Relaxed structures: Ag2SnSe2Te

In Ag2SnSe2Te, one Te atom in 6 was replaced by P, As or Bi. All runs used one cell of 36 atoms, in which the atoms and the lattice relaxed.

Ag2SnSe2Te (Cm), relaxed in r2SCAN:
{"group": "Cm", "cell": {"a": 7.613, "b": 12.888, "c": 7.283, "beta": 90.01}, "sites": [["Ag", "4b", 0.1548, 0.1729, 0.0015], ["Ag", "4b", 0.3451, 0.3271, 0.5014], ["Se", "4b", 0.1682, 0.1669, 0.3639], ["Se", "4b", 0.3318, 0.3331, 0.8638], ["Sn", "2a", 0.1831, 0.5, 0.9564], ["Sn", "2a", 0.3169, 0, 0.4565], ["Te", "2a", 0.172, 0.5, 0.3471], ["Te", "2a", 0.3281, 0, 0.8471]]}

Ag2SnSe2Te (Cm), relaxed in PBEsol:
{"group": "Cm", "cell": {"a": 7.514, "b": 12.762, "c": 7.186, "beta": 90.01}, "sites": [["Ag", "4b", 0.1579, 0.173, 0.0011], ["Ag", "4b", 0.3421, 0.3271, 0.501], ["Se", "4b", 0.1631, 0.1702, 0.3622], ["Se", "4b", 0.3368, 0.3299, 0.8621], ["Sn", "2a", 0.1869, 0.5, 0.9559], ["Sn", "2a", 0.3132, 0, 0.456], ["Te", "2a", 0.1748, 0.5, 0.3517], ["Te", "2a", 0.3252, 0, 0.8519]]}

P substituting for Te in Ag2SnSe2Te (Cm), 1 in 6, relaxed in r2SCAN:
36
Lattice="-6.4207 -3.7985 7.225 6.4207 -3.7985 7.225 0 7.5004 7.1745" pbc="T T T"
Sn 0 2.375 3.244
Ag -2.237 -1.15 3.611
Ag 2.237 -1.15 3.611
Te 0 2.419 6.086
Se -2.175 -1.337 6.234
Se 2.175 -1.337 6.234
Sn 0 -2.433 6.936
Sn 0 5.117 6.876
Ag -4.492 -2.44 7.067
Ag 4.492 -2.44 7.067
Ag -2.25 1.121 7.174
Ag 2.25 1.121 7.174
Se -4.285 -2.552 9.738
Se 4.285 -2.552 9.738
Te 0 5.017 9.714
Te 0 -2.517 9.769
Se -2.162 1.213 9.804
Se 2.162 1.213 9.804
Sn 0 2.318 10.499
Sn 0 -5.162 10.804
Ag -2.264 -1.229 10.824
Ag 2.264 -1.229 10.824
Ag -4.211 2.532 10.847
Ag 4.211 2.532 10.847
P 0 -5.083 13.339
Te 0 2.365 13.335
Se -2.114 -1.343 13.438
Se 2.114 -1.343 13.438
Se -4.268 2.473 13.47
Se 4.268 2.473 13.47
Sn 0 -2.66 14.004
Ag -2.229 1.09 14.495
Ag 2.229 1.09 14.495
Te 0 -2.55 16.872
Se -2.103 1.195 17.108
Se 2.103 1.195 17.108

P substituting for Te in Ag2SnSe2Te (Cm), 1 in 6, relaxed in PBEsol:
36
Lattice="-6.355 -3.7397 7.1343 6.355 -3.7397 7.1343 0 7.4062 7.0959" pbc="T T T"
Sn 0 2.33 3.211
Ag -2.213 -1.154 3.563
Ag 2.213 -1.154 3.563
Te 0 2.364 6.049
Se -2.196 -1.285 6.144
Se 2.196 -1.285 6.144
Sn 0 -2.365 6.844
Sn 0 5.072 6.789
Ag -4.426 -2.41 7.002
Ag 4.426 -2.41 7.002
Ag -2.224 1.125 7.089
Ag 2.224 1.125 7.089
Se -4.203 -2.533 9.617
Se 4.203 -2.533 9.617
Te 0 4.992 9.624
Te 0 -2.448 9.676
Se -2.178 1.183 9.677
Se 2.178 1.183 9.677
Sn 0 2.284 10.368
Sn 0 -5.099 10.683
Ag -2.235 -1.212 10.689
Ag 2.235 -1.212 10.689
Ag -4.171 2.502 10.712
Ag 4.171 2.502 10.712
P 0 -5.04 13.217
Te 0 2.33 13.202
Se -2.125 -1.283 13.267
Se 2.125 -1.283 13.267
Se -4.186 2.483 13.294
Se 4.186 2.483 13.294
Sn 0 -2.602 13.832
Ag -2.201 1.108 14.304
Ag 2.201 1.108 14.304
Te 0 -2.468 16.694
Se -2.111 1.176 16.879
Se 2.111 1.176 16.879

As substituting for Te in Ag2SnSe2Te (Cm), 1 in 6, relaxed in r2SCAN:
36
Lattice="-6.4265 -3.7948 7.2411 6.4265 -3.7948 7.2411 0 7.5391 7.2148" pbc="T T T"
Sn 0 2.399 3.271
Ag -2.244 -1.166 3.606
Ag 2.244 -1.166 3.606
Te 0 2.452 6.117
Se -2.157 -1.283 6.238
Se 2.157 -1.283 6.238
Sn 0 -2.411 6.947
Sn 0 5.15 6.906
Ag -4.338 -2.496 7.141
Ag 4.338 -2.496 7.141
Ag -2.254 1.17 7.218
Ag 2.254 1.17 7.218
Te 0 5.054 9.746
Se -4.285 -2.535 9.806
Te 0 -2.514 9.779
Se 4.285 -2.535 9.806
Se -2.159 1.234 9.848
Se 2.159 1.234 9.848
Sn 0 2.351 10.532
Sn 0 -5.172 10.786
Ag -2.244 -1.215 10.87
Ag 2.244 -1.215 10.87
Ag -4.208 2.573 10.867
Ag 4.208 2.573 10.867
As 0 -5.148 13.42
Te 0 2.428 13.371
Se -2.11 -1.307 13.485
Se 2.11 -1.307 13.485
Se -4.272 2.499 13.495
Se 4.272 2.499 13.495
Sn 0 -2.619 14.068
Ag -2.226 1.133 14.518
Ag 2.226 1.133 14.518
Te 0 -2.515 16.938
Se -2.109 1.233 17.132
Se 2.109 1.233 17.132

As substituting for Te in Ag2SnSe2Te (Cm), 1 in 6, relaxed in PBEsol:
36
Lattice="-6.3556 -3.7378 7.1649 6.3556 -3.7378 7.1649 0 7.4405 7.1465" pbc="T T T"
Sn 0 2.349 3.244
Ag -2.218 -1.172 3.572
Ag 2.218 -1.172 3.572
Te 0 2.395 6.087
Se -2.183 -1.227 6.16
Se 2.183 -1.227 6.16
Sn 0 5.102 6.835
Sn 0 -2.342 6.87
Ag -4.27 -2.469 7.092
Ag 4.27 -2.469 7.092
Ag -2.229 1.178 7.142
Ag 2.229 1.178 7.142
Se -4.195 -2.523 9.703
Se 4.195 -2.523 9.703
Te 0 -2.45 9.706
Se -2.174 1.195 9.729
Se 2.174 1.195 9.729
Te 0 5.024 9.675
Sn 0 2.312 10.421
Sn 0 -5.114 10.684
Ag -2.213 -1.2 10.757
Ag 2.213 -1.2 10.757
Ag -4.159 2.528 10.75
Ag 4.159 2.528 10.75
As 0 -5.11 13.323
Se -2.121 -1.243 13.335
Se 2.121 -1.243 13.335
Te 0 2.387 13.26
Se -4.185 2.504 13.335
Se 4.185 2.504 13.335
Sn 0 -2.562 13.923
Ag -2.198 1.154 14.364
Ag 2.198 1.154 14.364
Te 0 -2.441 16.787
Se -2.119 1.199 16.938
Se 2.119 1.199 16.938

Bi substituting for Te in Ag2SnSe2Te (Cm), 1 in 6, relaxed in r2SCAN:
36
Lattice="-6.4297 -3.7625 7.2897 6.4297 -3.7625 7.2897 0 7.6355 7.3475" pbc="T T T"
Sn 0 2.494 3.369
Ag -2.258 -1.184 3.646
Ag 2.258 -1.184 3.646
Te 0 2.528 6.218
Se -2.167 -1.206 6.29
Se 2.167 -1.206 6.29
Sn 0 -2.346 6.977
Sn 0 5.224 7.016
Ag -2.266 1.251 7.324
Ag 2.266 1.251 7.324
Ag -4.031 -2.674 7.401
Ag 4.031 -2.674 7.401
Te 0 -2.461 9.807
Te 0 5.182 9.86
Se -4.281 -2.449 10.013
Se 4.281 -2.449 10.013
Se -2.151 1.339 9.963
Se 2.151 1.339 9.963
Sn 0 2.473 10.639
Sn 0 -5.15 10.737
Ag -4.182 2.744 10.938
Ag 4.182 2.744 10.938
Ag -2.18 -1.118 10.985
Ag 2.18 -1.118 10.985
Te 0 2.596 13.481
Bi 0 -5.318 13.647
Se -2.104 -1.199 13.609
Se 2.104 -1.199 13.609
Se -4.282 2.595 13.589
Se 4.282 2.595 13.589
Sn 0 -2.482 14.265
Ag -2.208 1.243 14.586
Ag 2.208 1.243 14.586
Te 0 -2.35 17.141
Se -2.134 1.404 17.204
Se 2.134 1.404 17.204

Bi substituting for Te in Ag2SnSe2Te (Cm), 1 in 6, relaxed in PBEsol:
36
Lattice="-6.3608 -3.7365 7.204 6.3608 -3.7365 7.204 0 7.5267 7.2321" pbc="T T T"
Sn 0 2.421 3.307
Ag -2.232 -1.217 3.615
Ag 2.232 -1.217 3.615
Se -2.202 -1.17 6.209
Se 2.202 -1.17 6.209
Te 0 2.457 6.158
Sn 0 -2.292 6.884
Sn 0 5.168 6.911
Ag -2.244 1.247 7.211
Ag 2.244 1.247 7.211
Ag -3.985 -2.65 7.323
Ag 3.985 -2.65 7.323
Te 0 -2.439 9.719
Se -2.166 1.251 9.81
Se 2.166 1.251 9.81
Te 0 5.117 9.757
Se -4.189 -2.504 9.892
Se 4.189 -2.504 9.892
Sn 0 2.391 10.486
Sn 0 -5.137 10.608
Ag -2.161 -1.152 10.843
Ag 2.161 -1.152 10.843
Ag -4.138 2.647 10.774
Ag 4.138 2.647 10.774
Te 0 2.524 13.329
Se -2.117 -1.163 13.429
Se 2.117 -1.163 13.429
Se -4.202 2.568 13.379
Se 4.202 2.568 13.379
Bi 0 -5.297 13.512
Sn 0 -2.454 14.069
Ag -2.19 1.249 14.388
Ag 2.19 1.249 14.388
Te 0 -2.353 16.941
Se -2.145 1.298 16.967
Se 2.145 1.298 16.967
